Mn3Co4Ge (Cmcm)

This crystal was modelled from Mn3Co4Ge (I4/mmm) by rearranging the Mn and Ge atoms into a pattern of space group Cmcm.

How was it computed?
We optimised the atoms and lattice with plane-wave r2SCAN in VASP, keeping the symmetry. For comparison we relaxed it with PBEsol (VASP) and the machine-learned potential PET-OMat-S.

Computing times, on virtual CPUs of a shared Intel Xeon server
Method | k-points | One run
r2SCAN (VASP) | 6×6×6 | not given
r2SCAN (GPAW) | 6×6×6 | 33 min on 8 CPUs
PBEsol (VASP) | 6×6×6 | not given
PET-OMat-S | n/a | under 1 s on 1 CPU
PBEsol+DMFT (w2dynamics) | 6×6×6 | not given
One run is the wall time to compute the 16-atom cell from scratch, at fixed geometry with those k-points, plus any analysis of its bands, orbitals and charges, which differs between methods. DMFT's k-points and times are for primitive cells, which can have fewer atoms, and one run covers its bands and all the iterations of its loop.

The formation energy's elemental references include antiferromagnetic fcc Mn. The spins were started parallel, and another order may lie lower.

Where are the atoms?
The crystal is orthorhombic (Cmcm). Its primitive cell in fractional coordinates:
a, b, c = 5.693, 5.687, 6.355 Å; α, β, γ = 90°, 116.61°, 90°
Mn 0.0006 0 0.0011
Mn 0.5008 0.5 0.0016
Mn 0.7492 0 0.4984
Mn 0.2494 0.5 0.4989
Mn 0.7508 0.5 0.5015
Mn 0.4992 0 0.9985
Ge 0.2498 0 0.4996
Ge 0.0002 0.5 0.0004
Co 0.625 0.25 0.75
Co 0.125 0.75 0.75
Co 0.8727 0.25 0.25
Co 0.3773 0.75 0.25
Co 0.125 0.25 0.75
Co 0.625 0.75 0.75
Co 0.3773 0.25 0.25
Co 0.8727 0.75 0.25

What is known of its stability?
At 0 K, PET-OMat-S finds no imaginary vibration at the zone centre.

What does the calculation predict?
Property | Method and value
Formation energy (eV/atom) | r2SCAN gives −0.226, PBEsol gives −0.127, PET-OMat-S gives −0.157
Spin moment per atom (μB) | r2SCAN gives 1.63, PBEsol gives 1.62
Volume per atom (Å³) | r2SCAN gives 11.50, PBEsol gives 11.21, PET-OMat-S gives 11.59
Bulk modulus (GPa) | PET-OMat-S gives 215

It has no band gap in r2SCAN, and the states at the Fermi level are mainly Co d and Mn d. Dynamical mean-field theory (PBEsol+DMFT in w2dynamics; U = 7.3 eV and J = 0.88 eV on Co d; U = 6 eV and J = 0.76 eV on Mn d) describes the paramagnet at 600 K. Such results depend on U and J. The paramagnet is a bad metal, in which d electrons of Mn scatter too strongly to form quasiparticles, so it has no mass enhancement. It has unscreened d moments of up to 3.4 μB.